Relaxed structures: Al3InS6

Biaxial strain was applied to Al3InS6 in the (001) plane. Positive strain is tensile. Indices refer to the conventional cell of the ordered crystal (Cm). The atoms and the rest of the lattice relaxed, so that the only stress is the imposed one.

Al3InS6 (Cm), relaxed in r2SCAN (our DFT code):
{"group": "Cm", "cell": {"a": 12.578, "b": 6.772, "c": 7.01, "beta": 120.81}, "sites": [["Al", "2a", 0.4956, 0.5, 0.7722], ["Al", "4b", 0.2517, 0.2271, 0.7412], ["In", "2a", 0.4943, 0.5, 0.2408], ["S", "2a", 0.1396, 0.5, 0.64], ["S", "2a", 0.2056, 0, 0.9361], ["S", "2a", 0.2245, 0, 0.4738], ["S", "2a", 0.3699, 0.5, 0.4085], ["S", "4b", 0.461, 0.2457, 0.9506]]}

Al3InS6 (Cm), relaxed in r2SCAN+D4 (our DFT code):
{"group": "Cm", "cell": {"a": 12.485, "b": 6.74, "c": 6.967, "beta": 120.96}, "sites": [["Al", "2a", 0.4956, 0.5, 0.7724], ["Al", "4b", 0.2519, 0.2271, 0.7406], ["In", "2a", 0.4936, 0.5, 0.2412], ["S", "2a", 0.1376, 0.5, 0.6383], ["S", "2a", 0.2069, 0, 0.9385], ["S", "2a", 0.2253, 0, 0.4724], ["S", "2a", 0.3671, 0.5, 0.4065], ["S", "4b", 0.4625, 0.2443, 0.9522]]}

Al3InS6 (Cm), relaxed in SCAN+rVV10 (VASP):
{"group": "Cm", "cell": {"a": 12.446, "b": 6.737, "c": 6.948, "beta": 121.04}, "sites": [["Al", "2a", 0.4959, 0.5, 0.7727], ["Al", "4b", 0.2522, 0.2266, 0.74], ["In", "2a", 0.4918, 0.5, 0.2398], ["S", "2a", 0.1385, 0.5, 0.6419], ["S", "2a", 0.2073, 0, 0.938], ["S", "2a", 0.2247, 0, 0.4706], ["S", "2a", 0.3658, 0.5, 0.4064], ["S", "4b", 0.4633, 0.2442, 0.9527]]}

Al3InS6 (Cm), +1% biaxial strain in the (001) plane, relaxed in r2SCAN (our DFT code):
{"group": "Cm", "cell": {"a": 12.704, "b": 6.84, "c": 7.006, "beta": 121.18}, "sites": [["Al", "2a", 0.4954, 0.5, 0.7722], ["Al", "4b", 0.2519, 0.2268, 0.7421], ["In", "2a", 0.4942, 0.5, 0.2406], ["S", "2a", 0.1424, 0.5, 0.6427], ["S", "2a", 0.2047, 0, 0.9348], ["S", "2a", 0.2232, 0, 0.474], ["S", "2a", 0.3705, 0.5, 0.4067], ["S", "4b", 0.4604, 0.2471, 0.9499]]}

Al3InS6 (Cm), +1% biaxial strain in the (001) plane, relaxed in PBEsol (our DFT code):
{"group": "Cm", "cell": {"a": 12.593, "b": 6.798, "c": 6.943, "beta": 120.95}, "sites": [["Al", "2a", 0.4952, 0.5, 0.7721], ["Al", "4b", 0.2521, 0.2274, 0.7412], ["In", "2a", 0.4942, 0.5, 0.2422], ["S", "2a", 0.1395, 0.5, 0.6387], ["S", "2a", 0.206, 0, 0.9385], ["S", "2a", 0.2245, 0, 0.4707], ["S", "2a", 0.3669, 0.5, 0.4046], ["S", "4b", 0.4622, 0.2439, 0.9528]]}

Al3InS6 (Cm), +1% biaxial strain in the (001) plane, relaxed in SCAN+rVV10 (VASP):
{"group": "Cm", "cell": {"a": 12.572, "b": 6.804, "c": 6.943, "beta": 121.4}, "sites": [["Al", "2a", 0.4957, 0.5, 0.7728], ["Al", "4b", 0.2523, 0.2264, 0.7411], ["In", "2a", 0.4919, 0.5, 0.2398], ["S", "2a", 0.1414, 0.5, 0.6436], ["S", "2a", 0.2065, 0, 0.9371], ["S", "2a", 0.2233, 0, 0.4711], ["S", "2a", 0.3664, 0.5, 0.4044], ["S", "4b", 0.4626, 0.2455, 0.952]]}

Al3InS6 (Cm), +2% biaxial strain in the (001) plane, relaxed in r2SCAN (our DFT code):
{"group": "Cm", "cell": {"a": 12.83, "b": 6.908, "c": 7.004, "beta": 121.55}, "sites": [["Al", "2a", 0.4952, 0.5, 0.7722], ["Al", "4b", 0.252, 0.2267, 0.743], ["In", "2a", 0.494, 0.5, 0.2404], ["S", "2a", 0.1452, 0.5, 0.6454], ["S", "2a", 0.204, 0, 0.9335], ["S", "2a", 0.2219, 0, 0.4743], ["S", "2a", 0.3711, 0.5, 0.4049], ["S", "4b", 0.4598, 0.2486, 0.9491]]}

Al3InS6 (Cm), +2% biaxial strain in the (001) plane, relaxed in PBEsol (our DFT code):
{"group": "Cm", "cell": {"a": 12.718, "b": 6.865, "c": 6.941, "beta": 121.34}, "sites": [["Al", "2a", 0.495, 0.5, 0.7721], ["Al", "4b", 0.2522, 0.2272, 0.7422], ["In", "2a", 0.4941, 0.5, 0.2419], ["S", "2a", 0.1423, 0.5, 0.6413], ["S", "2a", 0.2052, 0, 0.9372], ["S", "2a", 0.2232, 0, 0.4711], ["S", "2a", 0.3676, 0.5, 0.4027], ["S", "4b", 0.4616, 0.2455, 0.9521]]}

Al3InS6 (Cm), +2% biaxial strain in the (001) plane, relaxed in SCAN+rVV10 (VASP):
{"group": "Cm", "cell": {"a": 12.697, "b": 6.872, "c": 6.943, "beta": 121.78}, "sites": [["Al", "2a", 0.4953, 0.5, 0.7725], ["Al", "4b", 0.2521, 0.2265, 0.7427], ["In", "2a", 0.4928, 0.5, 0.2397], ["S", "2a", 0.1434, 0.5, 0.6442], ["S", "2a", 0.2057, 0, 0.9366], ["S", "2a", 0.2226, 0, 0.4729], ["S", "2a", 0.3677, 0.5, 0.4019], ["S", "4b", 0.4617, 0.2471, 0.9509]]}

Al3InS6 (Cm), +3% biaxial strain in the (001) plane, relaxed in r2SCAN (our DFT code):
{"group": "Cm", "cell": {"a": 12.955, "b": 6.976, "c": 7.002, "beta": 121.94}, "sites": [["Al", "2a", 0.4951, 0.5, 0.7722], ["Al", "4b", 0.2521, 0.2266, 0.7439], ["In", "2a", 0.4939, 0.5, 0.2402], ["S", "2a", 0.1477, 0.5, 0.6481], ["S", "2a", 0.2032, 0, 0.9323], ["S", "2a", 0.2208, 0, 0.4747], ["S", "2a", 0.3717, 0.5, 0.403], ["S", "4b", 0.4592, 0.2502, 0.9484]]}

Al3InS6 (Cm), +3% biaxial strain in the (001) plane, relaxed in PBEsol (our DFT code):
{"group": "Cm", "cell": {"a": 12.843, "b": 6.933, "c": 6.94, "beta": 121.73}, "sites": [["Al", "2a", 0.4948, 0.5, 0.772], ["Al", "4b", 0.2523, 0.227, 0.7432], ["In", "2a", 0.494, 0.5, 0.2416], ["S", "2a", 0.145, 0.5, 0.644], ["S", "2a", 0.2044, 0, 0.936], ["S", "2a", 0.222, 0, 0.4717], ["S", "2a", 0.3682, 0.5, 0.4005], ["S", "4b", 0.461, 0.2471, 0.9513]]}

Al3InS6 (Cm), +3% biaxial strain in the (001) plane, relaxed in r2SCAN+D4 (our DFT code):
{"group": "Cm", "cell": {"a": 12.86, "b": 6.942, "c": 6.958, "beta": 122.07}, "sites": [["Al", "2a", 0.4951, 0.5, 0.7725], ["Al", "4b", 0.2522, 0.2266, 0.7434], ["In", "2a", 0.4932, 0.5, 0.2406], ["S", "2a", 0.146, 0.5, 0.6463], ["S", "2a", 0.2045, 0, 0.9347], ["S", "2a", 0.2215, 0, 0.4731], ["S", "2a", 0.3689, 0.5, 0.4009], ["S", "4b", 0.4607, 0.2487, 0.9501]]}

Al3InS6 (Cm), +3% biaxial strain in the (001) plane, relaxed in SCAN+rVV10 (VASP):
{"group": "Cm", "cell": {"a": 12.821, "b": 6.939, "c": 6.938, "beta": 122.11}, "sites": [["Al", "2a", 0.005, 0, 0.2282], ["Al", "4b", 0.248, 0.2734, 0.2561], ["In", "2a", 0.0065, 0, 0.7603], ["S", "2a", 0.1314, 0, 0.6007], ["S", "2a", 0.2781, 0.5, 0.5261], ["S", "2a", 0.2953, 0.5, 0.0643], ["S", "2a", 0.3544, 0, 0.3522], ["S", "4b", 0.0392, 0.2513, 0.0505]]}

Al3InS6 (Cm), +3% biaxial strain in the (001) plane, other dimensions held, relaxed in r2SCAN (our DFT code):
{"group": "Cm", "cell": {"a": 12.955, "b": 6.976, "c": 7.065, "beta": 121.56}, "sites": [["Al", "2a", 0.4951, 0.5, 0.772], ["Al", "4b", 0.2517, 0.2267, 0.7436], ["In", "2a", 0.4944, 0.5, 0.2395], ["S", "2a", 0.1477, 0.5, 0.6482], ["S", "2a", 0.2026, 0, 0.9304], ["S", "2a", 0.2208, 0, 0.4765], ["S", "2a", 0.3743, 0.5, 0.4068], ["S", "4b", 0.4583, 0.2512, 0.9472]]}

Al3InS6 (Cm), +3% biaxial strain in the (001) plane, other dimensions held, relaxed in PBEsol (our DFT code):
{"group": "Cm", "cell": {"a": 12.843, "b": 6.933, "c": 7.0, "beta": 121.32}, "sites": [["Al", "2a", 0.4948, 0.5, 0.7716], ["Al", "4b", 0.252, 0.2271, 0.743], ["In", "2a", 0.4946, 0.5, 0.2409], ["S", "2a", 0.145, 0.5, 0.6443], ["S", "2a", 0.2037, 0, 0.9341], ["S", "2a", 0.2221, 0, 0.4736], ["S", "2a", 0.3709, 0.5, 0.4043], ["S", "4b", 0.46, 0.2481, 0.95]]}

Al3InS6 (Cm), +3% biaxial strain in the (001) plane, other dimensions held, relaxed in SCAN+rVV10 (VASP):
{"group": "Cm", "cell": {"a": 12.821, "b": 6.939, "c": 7.004, "beta": 121.78}, "sites": [["Al", "2a", 0.4951, 0.5, 0.7714], ["Al", "4b", 0.2517, 0.2266, 0.7435], ["In", "2a", 0.4936, 0.5, 0.2388], ["S", "2a", 0.1457, 0.5, 0.6483], ["S", "2a", 0.2044, 0, 0.9341], ["S", "2a", 0.2218, 0, 0.4756], ["S", "2a", 0.371, 0.5, 0.403], ["S", "4b", 0.46, 0.2497, 0.9483]]}
